Crystal record: In3Al3PAs5 (Cm)

The starting structure is that of InAs (F-43m), with 1/6 of the As replaced by P and 1/2 of the In replaced by Al in one ordered arrangement.

VASP relaxed the cell in PBEsol, with PBE PAW potentials (Al, P, As, In_d), a 450 eV cutoff, Gaussian smearing of 0.02 eV. That geometry also served for the hybrid HSE06@PBE (GPAW). A copy was also relaxed with the machine-learned potential PET-MAD-S 1.6.

Computing times, on virtual CPUs of a shared server
Method | k-points | One run
PBEsol (VASP) | 6×3×6 | not given
HSE06@PBE (GPAW) | 3×2×3 | 4.2 min on 4 CPUs
PET-MAD-S 1.6 | n/a | under 1 s on 1 CPU
One run is the wall time to compute the 12-atom cell from scratch, at fixed geometry with those k-points, plus any analysis of its bands, orbitals and charges, which differs between methods.

The formation energy's elemental references include orthorhombic P.

The crystal is monoclinic (Cm). Its primitive cell in extended XYZ format, in Å:
12
Lattice="0 4.1385 0 -8.2586 0 0 2.0653 -2.0692 8.7571" pbc="T T T"
Al 0.011 2.069 1.548
Al -2.086 0 4.39
Al -6.174 0 4.365
P -4.15 0 5.647
As 0.039 0 0.165
As -1.99 2.069 3.015
As 0.021 0 5.714
As -2.095 2.069 8.712
As -6.274 2.069 3.02
In 0.059 2.069 7.292
In -4.181 2.069 7.163
In -4.143 2.069 1.512

Method | Band gap (eV) | Formation energy (eV/atom) | Volume per atom (Å³) | Bulk modulus (GPa)
PBEsol | 0.72 | −0.308 | 24.94 | n/a
HSE06@PBE | 1.51 | n/a | n/a | n/a
PET-MAD-S 1.6 | n/a | −0.487 | 25.09 | 63

In PBEsol the gap is direct; the valence edge is mainly As p; the conduction edge is mainly As s and In s. The tight-binding model GFN1-xTB has no result, as it failed a test of convergence.

At 0 K, PET-MAD-S 1.6 finds no imaginary vibration in a supercell of 24 atoms.